Crystal record: Ti2NbSe3Te3 (P3m1)

This crystal was derived from Hf2TaSe3Te3 (P3m1; itself made from HfSe2 by substitution) by replacing Ta by Nb, then replacing Hf by Ti.

r2SCAN+rVV10: meta-GGA DFT (VASP), gave the structure
HSE06: hybrid DFT (VASP), at the r2SCAN+rVV10 geometry
rev-vdW-DF2: plane-wave DFT (VASP), relaxed for itself

Computing times, on virtual CPUs of a shared Intel Xeon server
Method | k-points | One run
r2SCAN+rVV10 (VASP) | 10×10×2 | 4.2 min on 16 CPUs
rev-vdW-DF2 (VASP) | 10×10×2 | 2.2 min on 12 CPUs
v2-sregTM (VASP) | 10×10×2 | 5.7 min on 2 CPUs
HSE06 (VASP) | 10×10×2 | 14 min on 16 CPUs
One run is the wall time to compute the 9-atom cell from scratch, at fixed geometry with those k-points, plus any analysis of its bands, orbitals and charges, which differs between methods. HSE06 (VASP) takes its exact exchange from every second k-point along each axis.

HSE06 tends to make a metal's bands too wide and its moments too large, so a GGA is often nearer to measurement. The density of states is a broadened average over interpolated bands, and can be 20% or more from the value at the Fermi level itself.

data_Ti2NbSe3Te3
_symmetry_space_group_name_H-M 'P3m1'
_symmetry_Int_Tables_number 156
_cell_length_a 3.633
_cell_length_b 3.633
_cell_length_c 19.359
_cell_angle_alpha 90
_cell_angle_beta 90
_cell_angle_gamma 120
loop_
_atom_site_label
_atom_site_fract_x
_atom_site_fract_y
_atom_site_fract_z
Se1 0.6667 0.3333 0.2498
Se2 0.6667 0.3333 0.5902
Se3 0.3333 0.6667 0.744
Te1 0.3333 0.6667 0.0888
Te2 0.3333 0.6667 0.4268
Te3 0.6667 0.3333 0.9061
Ti1 0 0 0.9972
Ti2 0 0 0.6671
Nb1 0 0 0.33

Property | r2SCAN+rVV10 | HSE06 | rev-vdW-DF2
Formation energy (eV/atom) | −0.948 | n/a | −0.825
Volume per atom (Å³) | 24.59 | n/a | 23.86
Density of states at E_F (states/eV per atom) | 0.52 | 0.36 | 0.61

It has no band gap in r2SCAN+rVV10, and the states at the Fermi level are mainly Ti d and Nb d. It has none in HSE06 either.